VOS (Pmn21)

VOS was built from TaOSe (Pmn21; itself made from NbO2 by substitution) by replacing Se by S, then replacing Ta by V.

Method
Structure relaxed by PBEsol in the program VASP. Relaxed separately: the machine-learned potential MACE-MPA-0.

Computing times, on virtual CPUs of a shared server
Method | k-points | One run
PBEsol (VASP) | 11×6×7 | 3.1 min on 2 CPUs
MACE-MPA-0 | n/a | under 1 s on 1 CPU
One run is the wall time to compute the 6-atom cell from scratch, at fixed geometry with those k-points, plus any analysis of its bands, orbitals and charges, which differs between methods.

A machine-learned potential finds that this structure, once disturbed, distorts and gains at least 90 meV per atom. The density of states is a broadened average over interpolated bands, and can be 20% or more from the value at the Fermi level itself. The formation energy's elemental references include the S8 molecule. Bulk VOS was computed with parallel spins. At its relaxed geometry under PBEsol, the lower of two antiparallel starts ends within 15 meV per magnetic atom, so the true order is left open.

Structure
The crystal is orthorhombic (Pmn21). Its primitive cell in fractional coordinates:
a, b, c = 2.951, 5.373, 4.965 Å; α, β, γ = 90°, 90°, 90°
O 0.5 0.55 0.7902
O 0 0.45 0.2902
S 0 0.0487 0.6916
S 0.5 0.9513 0.1916
V 0.5 0.3192 0.5182
V 0 0.6808 0.0182

Stability
At 0 K, MACE-MPA-0 finds no imaginary vibration in a supercell of 24 atoms.

Properties
Property | PBEsol | MACE-MPA-0
Formation energy (eV/atom) | −1.543 | n/a
Spin moment per atom (μB) | 0.22 | n/a
Volume per atom (Å³) | 13.12 | 15.25
Bulk modulus (GPa) | n/a | 72
Density of states at E_F (states/eV per atom) | 0.55 | n/a

It has no band gap in PBEsol, and the states at the Fermi level are mainly V d.